Relaxed structures: Nb3VC2

Shear strain was applied to Nb3VC2 between [1-100] and [11-20]. The strain is the decrease of the right angle between them, in hundredths of a radian. Only the atoms relaxed in the strained cells.

Nb3VC2 (P3m1), +1.5% shear strain between [1-100] and [11-20], relaxed in PBE:
6
Lattice="2.6891 1.5659 0 -2.6659 1.5258 0 0 0 9.717" pbc="T T T"
C -0.005 0.012 0.125
V -0.884 1.544 1.182
Nb 0.908 1.545 3.547
C 0.028 3.082 4.806
Nb -0.875 1.525 6.065
Nb 0.898 1.568 8.567

Nb3VC2 (P3m1), +3% shear strain between [1-100] and [11-20], relaxed in PBE:
6
Lattice="2.7007 1.586 0 -2.6543 1.5057 0 0 0 9.717" pbc="T T T"
C -0.009 0.024 0.126
V -0.877 1.544 1.182
Nb 0.923 1.541 3.548
C 0.055 3.072 4.806
Nb -0.858 1.508 6.065
Nb 0.905 1.586 8.566

Nb3VC2 (P3m1), +4.5% shear strain between [1-100] and [11-20], relaxed in PBE:
6
Lattice="2.7123 1.6061 0 -2.6427 1.4856 0 0 0 9.717" pbc="T T T"
C -0.008 0.028 0.126
V -0.866 1.538 1.183
Nb 0.935 1.543 3.549
C 0.078 3.07 4.806
Nb -0.848 1.5 6.065
Nb 0.918 1.596 8.565
